Computed properties of LiPb2Sn (Fm-3m)

This crystal was derived from LiAg2Sn (Fm-3m) by replacing Ag by Pb.

How was it computed?
Structure relaxed by PBEsol in the program VASP. Relaxed separately: the machine-learned potential PET-OMat-S and r2SCAN (GPAW).

Computing times, on virtual CPUs of a shared Intel Xeon server
Method | k-points | One run
PBEsol (VASP) | 11×11×11 | not given
r2SCAN (GPAW) | 11×11×11 | 3.3 min on 4 CPUs
PET-OMat-S | n/a | under 1 s on 1 CPU
One run is the wall time to compute the 4-atom cell from scratch, at fixed geometry with those k-points, plus any analysis of its bands, orbitals and charges, which differs between methods.

A machine-learned potential finds that this structure, once disturbed, distorts and gains at least 22 meV per atom. The Fermi velocity is from interpolated bands, which at times puts it 10 to 20% too low. The density of states is a broadened average over interpolated bands, and can be 20% or more from the value at the Fermi level itself.

Where are the atoms?
The crystal is cubic (Fm-3m). Its primitive cell in extended XYZ format, in Å:
4
Lattice="0 3.7419 3.7419 3.7419 0 3.7419 3.7419 3.7419 0" pbc="T T T"
Li 0 0 0
Pb 5.613 5.613 5.613
Pb 1.871 1.871 1.871
Sn 3.742 3.742 3.742

What does the calculation predict?
Property | PBEsol | PET-OMat-S | r2SCAN
Formation energy (eV/atom) | −0.088 | −0.107 | n/a
Volume per atom (Å³) | 26.20 | 27.66 | 26.98
Density of states at E_F (states/eV per atom) | 0.57 | n/a | 0.53
Highest phonon at Γ (cm⁻¹) | 166 | 156 | 142
Mean Fermi velocity (10⁵ m/s) | 8.0 | n/a | 8.5

It has no band gap in PBEsol, and the states at the Fermi level are mainly Pb p and Sn p.

What is known of its stability?
At 0 K, PBEsol finds almost no stiffness against one strain, though PBEsol in the program Quantum ESPRESSO finds no imaginary vibration at the zone centre.